Relaxed structures: TiAl

In TiAl, one Ti atom in 16 was replaced by Rh, La or Lu. All runs used one cell of 32 atoms, in which the atoms and the lattice relaxed.

Rh substituting for Ti in TiAl (P4/mmm), 1 in 16, relaxed in r2SCAN:
{"group": "I4/mmm", "cell": {"a": 11.231, "c": 8.066}, "sites": [["Al", "16k", 0.1248, 0.3752, 0.25], ["Al", "16m", 0.1232, 0.1232, 0.2461], ["Rh", "2a", 0, 0, 0], ["Ti", "2b", 0, 0, 0.5], ["Ti", "4c", 0, 0.5, 0], ["Ti", "8h", 0.2496, 0.2496, 0.5], ["Ti", "8i", 0, 0.2493, 0], ["Ti", "8j", 0, 0.2454, 0.5]]}

Rh substituting for Ti in TiAl (P4/mmm), 1 in 16, relaxed in PBEsol:
{"group": "I4/mmm", "cell": {"a": 11.167, "c": 8.021}, "sites": [["Al", "16k", 0.1248, 0.3752, 0.25], ["Al", "16m", 0.1231, 0.1231, 0.2456], ["Rh", "2a", 0, 0, 0], ["Ti", "2b", 0, 0, 0.5], ["Ti", "4c", 0, 0.5, 0], ["Ti", "8h", 0.2494, 0.2494, 0.5], ["Ti", "8i", 0, 0.2497, 0], ["Ti", "8j", 0, 0.2453, 0.5]]}

Rh substituting for Ti in TiAl (P4/mmm), 1 in 16, relaxed in r2SCAN+rVV10:
{"group": "I4/mmm", "cell": {"a": 11.207, "c": 8.055}, "sites": [["Al", "16k", 0.1248, 0.3752, 0.25], ["Al", "16m", 0.1232, 0.1232, 0.2463], ["Rh", "2a", 0, 0, 0], ["Ti", "2b", 0, 0, 0.5], ["Ti", "4c", 0, 0.5, 0], ["Ti", "8h", 0.2496, 0.2496, 0.5], ["Ti", "8i", 0, 0.2491, 0], ["Ti", "8j", 0, 0.2455, 0.5]]}

Rh substituting for Ti in TiAl (P4/mmm), 1 in 16, relaxed in HSE06:
{"group": "I4/mmm", "cell": {"a": 11.223, "c": 8.062}, "sites": [["Al", "16k", 0.1247, 0.3753, 0.25], ["Al", "16m", 0.1232, 0.1232, 0.2465], ["Rh", "2a", 0, 0, 0], ["Ti", "2b", 0, 0, 0.5], ["Ti", "4c", 0, 0.5, 0], ["Ti", "8h", 0.2497, 0.2497, 0.5], ["Ti", "8i", 0, 0.2497, 0], ["Ti", "8j", 0, 0.2451, 0.5]]}

La substituting for Ti in TiAl (P4/mmm), 1 in 16, relaxed in r2SCAN:
{"group": "I4/mmm", "cell": {"a": 11.404, "c": 8.178}, "sites": [["Al", "16k", 0.1244, 0.3756, 0.25], ["Al", "16m", 0.1321, 0.1321, 0.2595], ["La", "2a", 0, 0, 0], ["Ti", "2b", 0, 0, 0.5], ["Ti", "4c", 0, 0.5, 0], ["Ti", "8h", 0.2475, 0.2475, 0], ["Ti", "8i", 0, 0.2569, 0], ["Ti", "8j", 0, 0.252, 0.5]]}

La substituting for Ti in TiAl (P4/mmm), 1 in 16, relaxed in PBEsol:
{"group": "I4/mmm", "cell": {"a": 11.339, "c": 8.119}, "sites": [["Al", "16k", 0.1243, 0.3757, 0.25], ["Al", "16m", 0.1316, 0.1316, 0.2596], ["La", "2a", 0, 0, 0], ["Ti", "2b", 0, 0, 0.5], ["Ti", "4c", 0, 0.5, 0], ["Ti", "8h", 0.2474, 0.2474, 0], ["Ti", "8i", 0, 0.2567, 0], ["Ti", "8j", 0, 0.2524, 0.5]]}

La substituting for Ti in TiAl (P4/mmm), 1 in 16, relaxed in r2SCAN+rVV10:
{"group": "I4/mmm", "cell": {"a": 11.38, "c": 8.161}, "sites": [["Al", "16k", 0.1244, 0.3756, 0.25], ["Al", "16m", 0.1319, 0.1319, 0.2595], ["La", "2a", 0, 0, 0], ["Ti", "2b", 0, 0, 0.5], ["Ti", "4c", 0, 0.5, 0], ["Ti", "8h", 0.2475, 0.2475, 0], ["Ti", "8i", 0, 0.2566, 0], ["Ti", "8j", 0, 0.252, 0.5]]}

La substituting for Ti in TiAl (P4/mmm), 1 in 16, relaxed in HSE06:
{"group": "I4/mmm", "cell": {"a": 11.397, "c": 8.181}, "sites": [["Al", "16k", 0.1246, 0.3754, 0.25], ["Al", "16m", 0.1321, 0.1321, 0.2592], ["La", "2a", 0, 0, 0], ["Ti", "2b", 0, 0, 0.5], ["Ti", "4c", 0, 0.5, 0], ["Ti", "8h", 0.2476, 0.2476, 0], ["Ti", "8i", 0, 0.2588, 0], ["Ti", "8j", 0, 0.2515, 0.5]]}

Lu substituting for Ti in TiAl (P4/mmm), 1 in 16, relaxed in r2SCAN:
{"group": "I4/mmm", "cell": {"a": 11.339, "c": 8.144}, "sites": [["Al", "16k", 0.1248, 0.3752, 0.25], ["Al", "16m", 0.1283, 0.1283, 0.2554], ["Lu", "2a", 0, 0, 0], ["Ti", "2b", 0, 0, 0.5], ["Ti", "4c", 0, 0.5, 0], ["Ti", "8h", 0.2486, 0.2486, 0], ["Ti", "8i", 0, 0.256, 0], ["Ti", "8j", 0, 0.2514, 0.5]]}

Lu substituting for Ti in TiAl (P4/mmm), 1 in 16, relaxed in PBEsol:
{"group": "I4/mmm", "cell": {"a": 11.268, "c": 8.1}, "sites": [["Al", "16k", 0.1248, 0.3752, 0.25], ["Al", "16m", 0.1282, 0.1282, 0.2554], ["Lu", "2a", 0, 0, 0], ["Ti", "2b", 0, 0, 0.5], ["Ti", "4c", 0, 0.5, 0], ["Ti", "8h", 0.2485, 0.2485, 0], ["Ti", "8i", 0, 0.256, 0], ["Ti", "8j", 0, 0.2517, 0.5]]}

Lu substituting for Ti in TiAl (P4/mmm), 1 in 16, relaxed in r2SCAN+rVV10:
{"group": "I4/mmm", "cell": {"a": 11.316, "c": 8.128}, "sites": [["Al", "16k", 0.1248, 0.3752, 0.25], ["Al", "16m", 0.1282, 0.1282, 0.2553], ["Lu", "2a", 0, 0, 0], ["Ti", "2b", 0, 0, 0.5], ["Ti", "4c", 0, 0.5, 0], ["Ti", "8h", 0.2486, 0.2486, 0], ["Ti", "8i", 0, 0.2558, 0], ["Ti", "8j", 0, 0.2513, 0.5]]}

Lu substituting for Ti in TiAl (P4/mmm), 1 in 16, relaxed in HSE06:
{"group": "I4/mmm", "cell": {"a": 11.335, "c": 8.15}, "sites": [["Al", "16k", 0.1249, 0.3751, 0.25], ["Al", "16m", 0.1286, 0.1286, 0.2559], ["Lu", "2a", 0, 0, 0], ["Ti", "2b", 0, 0, 0.5], ["Ti", "4c", 0, 0.5, 0], ["Ti", "8h", 0.2486, 0.2486, 0], ["Ti", "8i", 0, 0.2568, 0], ["Ti", "8j", 0, 0.251, 0.5]]}
